Relaxed structures: CrSi2

In CrSi2, every Cr atom was replaced by Mo or W. Each began in the structure of CrSi2, and the atoms and the lattice relaxed within its symmetry.

MoSi2 (P6222), held on the lattice of CrSi2, relaxed in PBEsol (GPAW):
{"group": "P6_222", "cell": {"a": 4.376, "c": 6.327}, "sites": [["Mo", "3d", 0, 0.5, "1/6"], ["Si", "6j", 0.164, 0.328, 0.5]]}
